Relaxed structures: Cu3SbSe4

In Cu3SbSe4, every Sb atom was replaced by Nb or Ta. Each began in the structure of Cu3SbSe4, and the atoms and the lattice relaxed within its symmetry.

Cu3SbSe4 (I-42m), relaxed in PBEsol (GPAW):
{"group": "I-42m", "cell": {"a": 5.636, "c": 11.209}, "sites": [["Cu", "2a", 0, 0, 0], ["Cu", "4d", 0, 0.5, 0.25], ["Sb", "2b", 0, 0, 0.5], ["Se", "8i", 0.2312, 0.2312, 0.8652]]}

Cu3SbSe4 (I-42m), relaxed in vdW-DF2 (VASP):
{"group": "I-42m", "cell": {"a": 5.925, "c": 11.818}, "sites": [["Cu", "2a", 0, 0, 0], ["Cu", "4d", 0, 0.5, 0.25], ["Sb", "2b", 0, 0, 0.5], ["Se", "8i", 0.2324, 0.2324, 0.866]]}

Cu3NbSe4 (I-42m), relaxed in PBEsol (GPAW):
{"group": "I-42m", "cell": {"a": 5.561, "c": 11.021}, "sites": [["Cu", "2a", 0, 0, 0], ["Cu", "4d", 0, 0.5, 0.25], ["Nb", "2b", 0, 0, 0.5], ["Se", "8i", 0.2474, 0.2474, 0.8726]]}

Cu3NbSe4 (I-42m), relaxed in vdW-DF2 (VASP):
{"group": "I-42m", "cell": {"a": 5.843, "c": 11.564}, "sites": [["Cu", "2a", 0, 0, 0], ["Cu", "4d", 0, 0.5, 0.25], ["Nb", "2b", 0, 0, 0.5], ["Se", "8i", 0.2468, 0.2468, 0.3751]]}

Cu3TaSe4 (I-42m), relaxed in PBEsol (GPAW):
{"group": "I-42m", "cell": {"a": 5.566, "c": 11.021}, "sites": [["Cu", "2a", 0, 0, 0], ["Cu", "4d", 0, 0.5, 0.25], ["Se", "8i", 0.248, 0.248, 0.8729], ["Ta", "2b", 0, 0, 0.5]]}

Cu3TaSe4 (I-42m), relaxed in vdW-DF2 (VASP):
{"group": "I-42m", "cell": {"a": 5.85, "c": 11.56}, "sites": [["Cu", "2a", 0, 0, 0], ["Cu", "4d", 0, 0.5, 0.25], ["Se", "8i", 0.2457, 0.2457, 0.3755], ["Ta", "2b", 0, 0, 0.5]]}
